Relaxed structures: MgPtCu4

One point defect at a time was put into MgPtCu4: Cu-on-Mg antisite; Cu vacancy; Pt vacancy. The perfect cell has 24 atoms. Its lattice was held, and the atoms relaxed.

MgPtCu4 (F-43m), relaxed in PBEsol (our DFT code):
{"group": "F-43m", "cell": {"a": 6.77}, "sites": [["Cu", "16e", 0.1248, 0.1248, 0.6248], ["Mg", "4a", 0, 0, 0], ["Pt", "4c", 0.25, 0.25, 0.25]]}

MgPtCu4 (F-43m), relaxed in LDA (VASP):
{"group": "F-43m", "cell": {"a": 6.703}, "sites": [["Cu", "16e", 0.1249, 0.1249, 0.6249], ["Mg", "4a", 0, 0, 0], ["Pt", "4c", 0.25, 0.25, 0.25]]}

MgPtCu4 (F-43m), relaxed in BEEF-vdW (VASP):
{"group": "F-43m", "cell": {"a": 6.934}, "sites": [["Cu", "16e", 0.1249, 0.1249, 0.6249], ["Mg", "4a", 0, 0, 0], ["Pt", "4c", 0.25, 0.25, 0.25]]}

MgPtCu4 (F-43m), relaxed in r2SCAN+SOC (our DFT code):
{"group": "F-43m", "cell": {"a": 6.792}, "sites": [["Cu", "16e", 0.1249, 0.1249, 0.6249], ["Mg", "4a", 0, 0, 0], ["Pt", "4c", 0.25, 0.25, 0.25]]}

A neutral Cu-on-Mg antisite in MgPtCu4 (F-43m), 24-atom cell, relaxed in r2SCAN (our DFT code):
{"group": "P-43m", "cell": {"a": 6.795}, "sites": [["Cu", "1a", 0, 0, 0], ["Cu", "4e", 0.3745, 0.3745, 0.6255], ["Cu", "12i", 0.123, 0.123, 0.6285], ["Mg", "3c", 0, 0.5, 0.5], ["Pt", "4e", 0.2507, 0.2507, 0.2507]]}

A neutral Cu-on-Mg antisite in MgPtCu4 (F-43m), 24-atom cell, relaxed in PBEsol (our DFT code):
{"group": "P-43m", "cell": {"a": 6.77}, "sites": [["Cu", "1a", 0, 0, 0], ["Cu", "4e", 0.3746, 0.3746, 0.6254], ["Cu", "12i", 0.123, 0.123, 0.6284], ["Mg", "3c", 0, 0.5, 0.5], ["Pt", "4e", 0.2498, 0.2498, 0.2498]]}

A neutral Cu-on-Mg antisite in MgPtCu4 (F-43m), 24-atom cell, relaxed in BEEF-vdW (VASP):
{"group": "P-43m", "cell": {"a": 6.934}, "sites": [["Cu", "1a", 0, 0, 0], ["Cu", "4e", 0.3744, 0.3744, 0.6256], ["Cu", "12i", 0.1233, 0.1233, 0.6279], ["Mg", "3c", 0, 0.5, 0.5], ["Pt", "4e", 0.2519, 0.2519, 0.2519]]}

A neutral Cu-on-Mg antisite in MgPtCu4 (F-43m), 24-atom cell, relaxed in r2SCAN+SOC (our DFT code):
{"group": "P-43m", "cell": {"a": 6.792}, "sites": [["Cu", "1a", 0, 0, 0], ["Cu", "4e", 0.3745, 0.3745, 0.6255], ["Cu", "12i", 0.123, 0.123, 0.6284], ["Mg", "3c", 0, 0.5, 0.5], ["Pt", "4e", 0.2503, 0.2503, 0.2503]]}

A neutral Cu vacancy in MgPtCu4 (F-43m), 24-atom cell, relaxed in r2SCAN (our DFT code):
{"group": "R3m", "cell": {"a": 9.609, "c": 11.769}, "sites": [["Cu", "9b", 0.0001, 0.5, 0.375], ["Cu", "9b", 0.0824, 0.1649, 0.5314], ["Cu", "9b", 0.166, 0.083, 0.219], ["Cu", "18c", 0.0823, 0.4156, 0.5414], ["Mg", "3a", 0, 0, 0.0032], ["Mg", "9b", 0.1684, 0.3368, 0.3325], ["Pt", "3a", 0, 0, 0.7464], ["Pt", "9b", 0.0084, 0.5042, 0.7511]]}

A neutral Cu vacancy in MgPtCu4 (F-43m), 24-atom cell, relaxed in PBEsol (our DFT code):
{"group": "R3m", "cell": {"a": 9.575, "c": 11.727}, "sites": [["Cu", "9b", 0.0003, 0.5002, 0.375], ["Cu", "9b", 0.0824, 0.1648, 0.5307], ["Cu", "9b", 0.1661, 0.0831, 0.2191], ["Cu", "18c", 0, 0.2509, 0.8748], ["Mg", "3a", 0, 0, 0.0032], ["Mg", "9b", 0.1683, 0.3365, 0.3325], ["Pt", "3a", 0, 0, 0.7466], ["Pt", "9b", 0.0085, 0.5043, 0.7514]]}

A neutral Cu vacancy in MgPtCu4 (F-43m), 24-atom cell, relaxed in BEEF-vdW (VASP):
{"group": "R3m", "cell": {"a": 9.807, "c": 12.011}, "sites": [["Cu", "9b", 0.0826, 0.1653, 0.529], ["Cu", "9b", 0.1661, 0.083, 0.2213], ["Cu", "9b", 0.1668, 0.3336, 0.7083], ["Cu", "18c", 0.0826, 0.4159, 0.5414], ["Mg", "3a", 0, 0, 0.0045], ["Mg", "9b", 0.1698, 0.3395, 0.3319], ["Pt", "3a", 0, 0, 0.7464], ["Pt", "9b", 0.0096, 0.5048, 0.7514]]}

A neutral Cu vacancy in MgPtCu4 (F-43m), 24-atom cell, relaxed in r2SCAN+SOC (our DFT code):
{"group": "R3m", "cell": {"a": 9.605, "c": 11.764}, "sites": [["Cu", "9b", 0.0003, 0.5001, 0.375], ["Cu", "9b", 0.0824, 0.1649, 0.5309], ["Cu", "9b", 0.166, 0.083, 0.2189], ["Cu", "18c", 0.0823, 0.4157, 0.5415], ["Mg", "3a", 0, 0, 0.0033], ["Mg", "9b", 0.1685, 0.3369, 0.3325], ["Pt", "3a", 0, 0, 0.7466], ["Pt", "9b", 0.0084, 0.5042, 0.7513]]}

A neutral Pt vacancy in MgPtCu4 (F-43m), 24-atom cell, relaxed in r2SCAN (our DFT code):
{"group": "P-43m", "cell": {"a": 6.795}, "sites": [["Cu", "4e", 0.1247, 0.1247, 0.8753], ["Cu", "12i", 0.122, 0.3733, 0.6267], ["Mg", "4e", 0.2512, 0.2512, 0.2512], ["Pt", "3d", 0, 0, 0.5]]}

A neutral Pt vacancy in MgPtCu4 (F-43m), 24-atom cell, relaxed in PBEsol (our DFT code):
{"group": "P-43m", "cell": {"a": 6.77}, "sites": [["Cu", "4e", 0.1247, 0.1247, 0.8753], ["Cu", "12i", 0.1218, 0.3731, 0.6269], ["Mg", "4e", 0.2519, 0.2519, 0.2519], ["Pt", "3d", 0, 0, 0.5]]}

A neutral Pt vacancy in MgPtCu4 (F-43m), 24-atom cell, relaxed in LDA (VASP):
{"group": "P-43m", "cell": {"a": 6.703}, "sites": [["Cu", "4e", 0.1247, 0.1247, 0.8753], ["Cu", "12i", 0.1221, 0.3733, 0.6267], ["Mg", "4e", 0.2521, 0.2521, 0.2521], ["Pt", "3d", 0, 0, 0.5]]}

A neutral Pt vacancy in MgPtCu4 (F-43m), 24-atom cell, relaxed in BEEF-vdW (VASP):
{"group": "P-43m", "cell": {"a": 6.934}, "sites": [["Cu", "4e", 0.1248, 0.1248, 0.8752], ["Cu", "12i", 0.1231, 0.374, 0.626], ["Mg", "4e", 0.2491, 0.2491, 0.2491], ["Pt", "3d", 0, 0, 0.5]]}

A neutral Pt vacancy in MgPtCu4 (F-43m), 24-atom cell, relaxed in r2SCAN+SOC (our DFT code):
{"group": "P-43m", "cell": {"a": 6.792}, "sites": [["Cu", "4e", 0.1247, 0.1247, 0.8753], ["Cu", "12i", 0.1218, 0.3732, 0.6268], ["Mg", "4e", 0.2513, 0.2513, 0.2513], ["Pt", "3d", 0, 0, 0.5]]}
